Relaxed structures: CdTe

In CdTe, every Cd atom was replaced by Zn or Hg. Each began in the structure of CdTe, and the atoms and the lattice relaxed within its symmetry.

HgTe (P63mc), held on the lattice of CdTe, relaxed in PBE+D3 (CP2K):
{"group": "P6_3mc", "cell": {"a": 4.621, "c": 7.584}, "sites": [["Hg", "2b", "1/3", "2/3", 0.4991], ["Te", "2b", "1/3", "2/3", 0.1251]]}
